Relaxed structures: GeTe

Shear strain was applied to GeTe between [1-100] and [11-20]. The strain is the decrease of the right angle between them, in hundredths of a radian. Only the atoms relaxed in the strained cells.

GeTe (R3m), relaxed in HSE06 (VASP):
{"group": "R3m", "cell": {"a": 4.176, "c": 10.892}, "sites": [["Ge", "3a", 0, 0, 0.9982], ["Te", "3a", 0, 0, 0.4652]]}

GeTe (R3m), relaxed in OFR2 (VASP):
{"group": "R3m", "cell": {"a": 4.151, "c": 10.608}, "sites": [["Ge", "3a", 0, 0, 0.0041], ["Te", "3a", 0, 0, 0.5325]]}

GeTe (R3m), +1.5% shear strain between [1-100] and [11-20], relaxed in HSE06 (VASP):
2
Lattice="-1.1901 2.0794 -3.6372 2.4115 0.0181 -3.6372 -1.2214 -2.0974 -3.6372" pbc="T T T"
Te 0 0.002 -5.838
Ge 0 -0.002 -0.017

GeTe (R3m), +1.5% shear strain between [1-100] and [11-20], relaxed in PBEsol (VASP):
2
Lattice="-1.1861 2.0724 -3.4893 2.4034 0.018 -3.4893 -1.2173 -2.0905 -3.4893" pbc="T T T"
Te 0 0.005 -5.548
Ge 0 -0.005 -0.069

GeTe (R3m), +1.5% shear strain between [1-100] and [11-20], relaxed in r2SCAN (VASP):
2
Lattice="-1.1931 2.0847 -3.6735 2.4176 0.0181 -3.6735 -1.2245 -2.1028 -3.6735" pbc="T T T"
Te -0.002 0.002 -5.908
Ge -1.191 2.083 -3.679

GeTe (R3m), +1.5% shear strain between [1-100] and [11-20], relaxed in OFR2 (VASP):
2
Lattice="-1.1828 2.0667 -3.5357 2.3967 0.018 -3.5357 -1.2139 -2.0846 -3.5357" pbc="T T T"
Te 0.001 0.003 -5.648
Ge -0.001 -0.003 -0.043

GeTe (R3m), +3% shear strain between [1-100] and [11-20], relaxed in HSE06 (VASP):
2
Lattice="-1.1744 2.0703 -3.6372 2.4115 0.0362 -3.6372 -1.2371 -2.1065 -3.6372" pbc="T T T"
Te -0.003 0.007 -5.837
Ge -1.171 2.064 -3.655

GeTe (R3m), +3% shear strain between [1-100] and [11-20], relaxed in PBEsol (VASP):
2
Lattice="-1.1705 2.0634 -3.4893 2.4034 0.0361 -3.4893 -1.2329 -2.0995 -3.4893" pbc="T T T"
Te 0.001 0.009 -5.548
Ge -0.001 -0.009 -0.069

GeTe (R3m), +3% shear strain between [1-100] and [11-20], relaxed in r2SCAN (VASP):
2
Lattice="-1.1774 2.0756 -3.6735 2.4176 0.0363 -3.6735 -1.2402 -2.1119 -3.6735" pbc="T T T"
Te -0.001 0.006 -5.909
Ge -1.177 2.069 -3.678

GeTe (R3m), +3% shear strain between [1-100] and [11-20], relaxed in OFR2 (VASP):
2
Lattice="-1.1672 2.0577 -3.5357 2.3967 0.036 -3.5357 -1.2295 -2.0936 -3.5357" pbc="T T T"
Te 0 0.004 -5.648
Ge 0 -0.004 -0.043

GeTe (R3m), +4.5% shear strain between [1-100] and [11-20], relaxed in HSE06 (VASP):
2
Lattice="-1.1587 2.0613 -3.6372 2.4115 0.0543 -3.6372 -1.2527 -2.1155 -3.6372" pbc="T T T"
Te -0.002 0.01 -5.838
Ge -1.157 2.052 -3.654

GeTe (R3m), +4.5% shear strain between [1-100] and [11-20], relaxed in PBEsol (VASP):
2
Lattice="-1.1549 2.0544 -3.4893 2.4034 0.0541 -3.4893 -1.2486 -2.1085 -3.4893" pbc="T T T"
Te 0.003 0.015 -5.549
Ge -0.003 -0.015 -0.068

GeTe (R3m), +4.5% shear strain between [1-100] and [11-20], relaxed in r2SCAN (VASP):
2
Lattice="-1.1617 2.0665 -3.6735 2.4176 0.0544 -3.6735 -1.2559 -2.1209 -3.6735" pbc="T T T"
Te -0.001 0.009 -5.909
Ge -1.161 2.058 -3.678

GeTe (R3m), +4.5% shear strain between [1-100] and [11-20], relaxed in OFR2 (VASP):
2
Lattice="-1.1517 2.0487 -3.5357 2.3967 0.0539 -3.5357 -1.2451 -2.1026 -3.5357" pbc="T T T"
Te 0.002 0.009 -5.649
Ge -0.002 -0.009 -0.043
